Relaxed structures: InGaAl4Sb6

One point defect at a time was put into InGaAl4Sb6: Ga vacancy; In vacancy; Al-on-In antisite. The perfect cell has 48 atoms. Its lattice was held, and the atoms relaxed.

A neutral Ga vacancy in InGaAl4Sb6 (Pm), 48-atom cell, spin-polarized, relaxed in r2SCAN:
47
Lattice="-7.6373 -8.8129 0.0051 -7.6373 8.8129 0.0051 7.6446 0 -10.7889" pbc="T T T"
Al -0.088 0 -10.775
Al -0.005 -4.409 -10.727
Al -7.636 0 -10.725
Al -0.005 4.409 -10.727
Sb 2.516 0 -9.989
Sb -1.292 -6.613 -9.867
Sb 2.568 -4.42 -9.921
Sb -5.048 0 -9.939
Sb 2.568 4.42 -9.921
Sb -1.292 6.613 -9.867
Sb -1.27 -2.214 -9.809
Sb -1.27 2.214 -9.809
Al 2.61 0 -7.271
Al -1.335 -6.664 -7.178
Al -5.056 -4.391 -7.216
Al -5.072 0 -7.244
Al -5.056 4.391 -7.216
Al -1.335 6.664 -7.178
Al -1.269 -2.214 -7.13
Al -1.269 2.214 -7.13
Sb -6.388 -2.189 -6.419
Sb 1.315 -2.197 -6.41
Sb -6.388 2.189 -6.419
Sb 1.315 2.197 -6.41
Sb -2.534 -4.415 -6.253
Sb -2.54 0 -6.267
Sb -2.534 4.415 -6.253
Sb -10.212 0 -6.188
In -6.151 -6.654 -3.585
Ga -2.552 -4.402 -3.566
In -6.51 -2.093 -3.595
Ga -2.538 0 -3.59
In -6.51 2.093 -3.595
Ga -2.552 4.402 -3.566
In -6.151 6.654 -3.585
Sb -3.813 -2.175 -2.685
Sb -11.085 -2.051 -2.689
Sb -8.281 0 -2.657
Sb -11.085 2.051 -2.689
Sb -3.813 2.175 -2.685
Sb -7.685 -4.451 -2.616
Sb -0.05 0 -2.622
Sb -7.685 4.451 -2.616
Al -11.408 -2.213 -0.026
Al -3.821 -2.205 -0.008
Al -11.408 2.213 -0.026
Al -3.821 2.205 -0.008

A neutral Ga vacancy in InGaAl4Sb6 (Pm), 48-atom cell, spin-polarized, relaxed in PBEsol:
47
Lattice="-7.6048 -8.7829 0.0012 -7.6048 8.7829 0.0012 7.6065 0 -10.7402" pbc="T T T"
Al -0.017 -4.396 -10.676
Al -7.606 0 -10.679
Al -0.017 4.396 -10.676
Sb 2.554 -4.411 -9.883
Sb -5.026 0 -9.904
Sb 2.497 0 -9.94
Sb 2.554 4.411 -9.883
Sb -1.294 -6.595 -9.814
Sb -1.272 -2.198 -9.78
Sb -1.272 2.198 -9.78
Sb -1.294 6.595 -9.814
Al -5.032 -4.372 -7.187
Al -5.049 0 -7.217
Al 2.634 0 -7.226
Al -5.032 4.372 -7.187
Al -1.346 -6.672 -7.13
Al -1.266 -2.206 -7.104
Al -1.266 2.206 -7.104
Al -1.346 6.672 -7.13
Sb -6.366 -2.18 -6.395
Sb 1.316 -2.187 -6.387
Sb -6.366 2.18 -6.395
Sb 1.316 2.187 -6.387
Sb -2.516 -4.409 -6.227
Sb -2.529 0 -6.237
Sb -2.516 4.409 -6.227
Sb -10.164 0 -6.03
In -6.13 -6.62 -3.573
In -6.476 -2.062 -3.581
Ga -2.53 0 -3.57
In -6.476 2.062 -3.581
In -6.13 6.62 -3.573
Ga -2.558 -4.422 -3.548
Ga -2.558 4.422 -3.548
Sb -3.794 -2.182 -2.679
Sb -11.03 -1.974 -2.714
Sb -8.306 0 -2.704
Sb -11.03 1.974 -2.714
Sb -3.794 2.182 -2.679
Sb -7.656 -4.416 -2.613
Sb -0.047 0 -2.611
Sb -7.656 4.416 -2.613
Al -11.365 -2.202 -0.058
Al -11.365 2.202 -0.058
Al -3.807 -2.196 -0.007
Al -7.697 0 -0.036
Al -3.807 2.196 -0.007

A neutral Ga vacancy in InGaAl4Sb6 (Pm), 48-atom cell, spin-polarized, relaxed in r2SCAN+rVV10:
47
Lattice="-7.6064 -8.7849 0.0012 -7.6064 8.7849 0.0012 7.6082 0 -10.7433" pbc="T T T"
Al -0.012 -4.398 -10.683
Al -7.611 0 -10.686
Al -0.093 0 -10.741
Al -0.012 4.398 -10.683
Sb 2.5 0 -9.951
Sb 2.554 -4.409 -9.885
Sb -5.031 0 -9.906
Sb 2.554 4.409 -9.885
Sb -1.294 -6.594 -9.825
Sb -1.269 -2.207 -9.772
Sb -1.269 2.207 -9.772
Sb -1.294 6.594 -9.825
Al -5.039 -4.374 -7.19
Al -5.055 0 -7.218
Al 2.606 0 -7.242
Al -5.039 4.374 -7.19
Al -1.342 -6.654 -7.142
Al -1.268 -2.207 -7.101
Al -1.268 2.207 -7.101
Al -1.342 6.654 -7.142
Sb -6.37 -2.181 -6.397
Sb 1.309 -2.189 -6.387
Sb -6.37 2.181 -6.397
Sb 1.309 2.189 -6.387
Sb -2.525 -4.403 -6.228
Sb -2.533 0 -6.242
Sb -2.525 4.403 -6.228
Sb -10.179 0 -6.119
In -6.12 -6.634 -3.577
Ga -2.544 -4.392 -3.554
In -6.49 -2.08 -3.583
Ga -2.53 0 -3.578
In -6.49 2.08 -3.583
Ga -2.544 4.392 -3.554
In -6.12 6.634 -3.577
Sb -3.801 -2.17 -2.681
Sb -11.028 -2.026 -2.696
Sb -8.274 0 -2.658
Sb -11.028 2.026 -2.696
Sb -3.801 2.17 -2.681
Sb -7.653 -4.439 -2.613
Sb -0.05 0 -2.614
Sb -7.653 4.439 -2.613
Al -11.36 -2.204 -0.04
Al -3.806 -2.198 -0.012
Al -11.36 2.204 -0.04
Al -3.806 2.198 -0.012

A neutral In vacancy in InGaAl4Sb6 (Pm), 48-atom cell, spin-polarized, relaxed in r2SCAN:
47
Lattice="-7.6373 -8.8129 0.0051 -7.6373 8.8129 0.0051 7.6446 0 -10.7889" pbc="T T T"
Al -3.796 2.207 -10.776
Al 3.841 2.199 -10.781
Al -0.01 4.456 -10.781
Al -0.01 8.763 -10.781
Al -0.024 -4.418 -10.736
Al -0.024 0.011 -10.736
Sb -1.271 -6.642 -9.87
Sb 2.55 -4.4 -9.928
Sb -1.284 -2.203 -9.861
Sb -5.076 -0.005 -9.915
Sb 2.55 -0.006 -9.928
Sb -1.271 2.235 -9.87
Sb 2.561 4.412 -9.92
Sb -1.294 6.61 -9.808
Al -1.272 -6.623 -7.178
Al -5.052 -4.416 -7.218
Al 2.532 -0.082 -7.222
Al -5.052 0.01 -7.218
Al -1.272 2.216 -7.178
Al -5.105 4.489 -7.217
Al -1.192 -2.203 -7.144
Al -1.302 6.61 -7.135
Sb -6.351 -2.203 -6.411
Sb -6.341 2.232 -6.408
Sb 1.296 2.175 -6.413
Sb -2.516 -4.398 -6.28
Sb -10.2 0.007 -6.263
Sb -2.516 -0.008 -6.28
Sb -2.562 4.4 -6.269
Sb 1.306 -2.203 -6.157
In -6.369 -6.784 -3.59
Ga -2.449 -4.359 -3.592
In -6.392 -2.203 -3.596
Ga -10.268 -0.045 -3.583
Ga -2.449 -0.047 -3.592
In -6.369 2.377 -3.59
Ga -2.63 4.451 -3.588
Sb -4.006 6.61 -2.761
Sb -3.734 -2.203 -2.68
Sb 0.059 -0.444 -2.676
Sb -11.328 2.226 -2.665
Sb -3.691 2.18 -2.671
Sb -7.578 4.85 -2.671
Sb -7.778 -4.477 -2.623
Sb -7.778 0.071 -2.623
Al -11.46 -2.203 -0.055
Al -3.806 -2.203 0

A neutral In vacancy in InGaAl4Sb6 (Pm), 48-atom cell, spin-polarized, relaxed in PBEsol:
47
Lattice="-7.6048 -8.7829 0.0012 -7.6048 8.7829 0.0012 7.6065 0 -10.7402" pbc="T T T"
Al -0.035 -4.402 -10.693
Al -0.035 0.01 -10.693
Al -3.787 2.203 -10.728
Al 3.818 2.188 -10.729
Sb 2.529 -4.378 -9.879
Sb -5.058 -0.006 -9.876
Sb 2.529 -0.013 -9.879
Sb 2.547 4.397 -9.878
Sb -1.264 -6.629 -9.836
Sb -1.292 -2.196 -9.821
Sb -1.264 2.238 -9.836
Sb -1.281 6.587 -9.777
Al -1.268 -6.607 -7.151
Al -5.029 -4.403 -7.187
Al 2.5 -0.104 -7.179
Al -5.029 0.011 -7.187
Al -1.268 2.216 -7.151
Al -5.104 4.495 -7.178
Al -1.175 -2.196 -7.11
Al -1.302 6.587 -7.106
Sb -6.323 -2.196 -6.384
Sb -6.314 2.225 -6.377
Sb 1.291 2.166 -6.378
Sb -2.498 -4.385 -6.254
Sb -2.498 -0.007 -6.254
Sb -10.171 0.005 -6.242
Sb -2.566 4.387 -6.243
Sb 1.29 -2.196 -6.024
In -6.354 -6.736 -3.568
Ga -2.393 -4.349 -3.575
In -6.355 -2.196 -3.579
Ga -10.27 -0.063 -3.572
Ga -2.393 -0.042 -3.575
In -6.354 2.345 -3.568
Ga -2.665 4.454 -3.573
Sb -4.121 6.587 -2.777
Sb -3.692 -2.196 -2.68
Sb 0.134 -0.479 -2.7
Sb -11.281 2.227 -2.661
Sb -3.676 2.164 -2.662
Sb -7.471 4.871 -2.699
Sb -7.777 -4.446 -2.622
Sb -7.777 0.055 -2.622
Al -11.42 -2.196 -0.077
Al -3.783 -2.196 -0.006
Al -7.612 4.443 -0.024
Al -7.612 8.732 -0.024

A neutral In vacancy in InGaAl4Sb6 (Pm), 48-atom cell, spin-polarized, relaxed in r2SCAN+rVV10:
47
Lattice="-7.6064 -8.7849 0.0012 -7.6064 8.7849 0.0012 7.6082 0 -10.7433" pbc="T T T"
Al -0.031 -4.403 -10.695
Al -0.031 0.011 -10.695
Al -3.788 2.202 -10.736
Al 3.819 2.191 -10.737
Sb 2.533 -4.383 -9.886
Sb -5.061 -0.005 -9.882
Sb 2.533 -0.009 -9.886
Sb 2.545 4.397 -9.883
Sb -1.27 -6.623 -9.835
Sb -1.285 -2.196 -9.822
Sb -1.27 2.231 -9.835
Sb -1.293 6.589 -9.771
Al -1.269 -6.603 -7.151
Al -5.034 -4.403 -7.191
Al 2.518 -0.087 -7.187
Al -5.034 0.01 -7.191
Al -1.269 2.21 -7.151
Al -5.089 4.479 -7.186
Al -1.186 -2.196 -7.109
Al -1.3 6.589 -7.106
Sb -6.326 -2.196 -6.389
Sb -6.316 2.225 -6.385
Sb 1.29 2.167 -6.386
Sb -2.506 -4.385 -6.255
Sb -2.506 -0.007 -6.255
Sb -10.161 0.008 -6.242
Sb -2.555 4.384 -6.243
Sb 1.302 -2.196 -6.096
In -6.349 -6.764 -3.578
Ga -2.434 -4.347 -3.579
In -6.369 -2.196 -3.585
Ga -10.237 -0.048 -3.573
Ga -2.434 -0.046 -3.579
In -6.349 2.372 -3.578
Ga -2.63 4.44 -3.574
Sb -4.02 6.589 -2.767
Sb -3.718 -2.196 -2.676
Sb 0.07 -0.458 -2.677
Sb -11.284 2.223 -2.663
Sb -3.678 2.169 -2.664
Sb -7.536 4.85 -2.676
Sb -7.752 -4.464 -2.619
Sb -7.752 0.071 -2.619
Al -11.418 -2.196 -0.068
Al -3.79 -2.196 -0.005
Al -7.623 4.443 -0.003
Al -7.623 8.734 -0.003

A neutral Al-on-In antisite in InGaAl4Sb6 (Pm), 48-atom cell, relaxed in r2SCAN:
48
Lattice="-7.6373 -8.8129 0.0051 -7.6373 8.8129 0.0051 7.6446 0 -10.7889" pbc="T T T"
Al -0.001 4.423 -10.755
Al -0.001 8.797 -10.755
Al -0.019 -4.407 -10.727
Al -0.019 0 -10.727
Sb -1.274 -6.626 -9.861
Sb 2.555 -4.395 -9.911
Sb -5.069 0.003 -9.927
Sb 2.555 -0.011 -9.911
Sb -1.274 2.219 -9.861
Sb 2.569 4.403 -9.932
Sb -1.284 -2.203 -9.843
Sb -1.279 6.61 -9.846
Al -1.281 -6.617 -7.182
Al -5.061 -4.407 -7.24
Al -1.273 -2.203 -7.159
Al -5.061 0 -7.24
Al 2.562 -0.016 -7.216
Al -1.281 2.211 -7.182
Al -5.075 4.422 -7.211
Al -1.286 6.61 -7.17
Sb -6.351 -2.203 -6.415
Sb -6.352 2.201 -6.413
Sb 1.286 2.206 -6.418
Sb -2.538 -4.41 -6.276
Sb 1.279 -2.203 -6.296
Sb -10.183 0 -6.261
Sb -2.538 0.003 -6.276
Sb -2.546 4.406 -6.266
In -6.362 -6.615 -3.598
Ga -2.509 -4.391 -3.598
In -6.364 -2.203 -3.601
Ga -10.22 -0.008 -3.583
Ga -2.509 -0.015 -3.598
In -6.362 2.209 -3.598
Ga -2.583 4.414 -3.588
Al -6.362 6.61 -3.598
Sb -3.719 -2.203 -2.675
Sb -0.028 -0.09 -2.652
Sb -11.35 2.228 -2.664
Sb -3.713 2.178 -2.67
Sb -3.836 6.61 -2.704
Sb -7.76 -4.408 -2.604
Sb -7.76 0.001 -2.604
Sb -7.666 4.496 -2.647
Al -11.447 -2.203 -0.013
Al -3.801 -2.203 -0.003
Al -11.439 2.216 0.008
Al -3.802 2.19 0.003

A neutral Al-on-In antisite in InGaAl4Sb6 (Pm), 48-atom cell, relaxed in PBEsol:
48
Lattice="-7.6048 -8.7829 0.0012 -7.6048 8.7829 0.0012 7.6065 0 -10.7402" pbc="T T T"
Al -0.024 -4.392 -10.682
Al -0.024 0 -10.682
Al -0.008 4.408 -10.709
Al -0.008 8.767 -10.709
Sb 2.539 -4.38 -9.871
Sb -5.053 0.003 -9.889
Sb 2.539 -0.011 -9.871
Sb 2.552 4.389 -9.89
Sb -1.273 -6.603 -9.821
Sb -1.284 -2.196 -9.803
Sb -1.273 2.212 -9.821
Sb -1.279 6.587 -9.804
Al -1.279 -6.595 -7.151
Al -5.042 -4.392 -7.212
Al -5.042 0 -7.212
Al 2.549 -0.016 -7.186
Al -1.279 2.203 -7.151
Al -5.056 4.408 -7.185
Al -1.272 -2.196 -7.129
Al -1.286 6.587 -7.137
Sb -6.327 -2.196 -6.39
Sb -6.326 2.194 -6.387
Sb 1.278 2.198 -6.388
Sb -2.53 -4.395 -6.25
Sb 1.271 -2.196 -6.271
Sb -2.53 0.004 -6.25
Sb -10.143 0.001 -6.238
Sb -2.538 4.39 -6.239
In -6.337 -6.592 -3.585
Ga -2.501 -4.378 -3.586
In -6.338 -2.196 -3.589
Ga -10.181 -0.008 -3.574
Ga -2.501 -0.014 -3.586
In -6.337 2.201 -3.585
Ga -2.576 4.399 -3.575
Al -6.336 6.587 -3.588
Sb -3.704 -2.196 -2.67
Sb -11.304 2.22 -2.661
Sb -3.699 2.171 -2.662
Sb -3.818 6.587 -2.696
Sb -7.729 -4.392 -2.599
Sb -0.031 -0.088 -2.642
Sb -7.729 0.001 -2.599
Sb -7.636 4.48 -2.641
Al -11.398 -2.196 -0.02
Al -3.784 -2.196 -0.007
Al -11.391 2.208 0.002
Al -3.787 2.183 0.001

A neutral Al-on-In antisite in InGaAl4Sb6 (Pm), 48-atom cell, relaxed in r2SCAN+rVV10:
48
Lattice="-7.6064 -8.7849 0.0012 -7.6064 8.7849 0.0012 7.6082 0 -10.7433" pbc="T T T"
Al -0.025 -4.393 -10.685
Al -0.025 0 -10.685
Al -0.008 4.409 -10.713
Al -0.008 8.769 -10.713
Sb 2.54 -4.381 -9.874
Sb -5.053 0.003 -9.893
Sb 2.54 -0.011 -9.874
Sb 2.553 4.39 -9.894
Sb -1.274 -6.605 -9.823
Sb -1.284 -2.196 -9.805
Sb -1.274 2.212 -9.823
Sb -1.28 6.589 -9.806
Al -1.279 -6.596 -7.152
Al -5.043 -4.393 -7.214
Al -5.043 0 -7.214
Al 2.549 -0.016 -7.188
Al -1.279 2.204 -7.152
Al -5.057 4.408 -7.186
Al -1.272 -2.196 -7.129
Al -1.285 6.589 -7.138
Sb -6.328 -2.196 -6.394
Sb -6.328 2.194 -6.391
Sb 1.279 2.199 -6.392
Sb -2.53 -4.396 -6.251
Sb 1.272 -2.196 -6.272
Sb -2.53 0.004 -6.251
Sb -10.145 0.001 -6.239
Sb -2.538 4.391 -6.24
In -6.338 -6.592 -3.587
Ga -2.5 -4.378 -3.586
In -6.339 -2.196 -3.591
Ga -10.183 -0.008 -3.575
Ga -2.5 -0.014 -3.586
In -6.338 2.2 -3.587
Ga -2.576 4.4 -3.576
Al -6.338 6.589 -3.589
Sb -3.704 -2.196 -2.67
Sb -11.305 2.222 -2.662
Sb -3.699 2.171 -2.663
Sb -3.82 6.589 -2.697
Sb -7.732 -4.393 -2.599
Sb -0.03 -0.089 -2.643
Sb -7.732 0 -2.599
Sb -7.637 4.481 -2.642
Al -11.4 -2.196 -0.02
Al -3.785 -2.196 -0.007
Al -11.393 2.209 0.001
Al -3.787 2.183 0
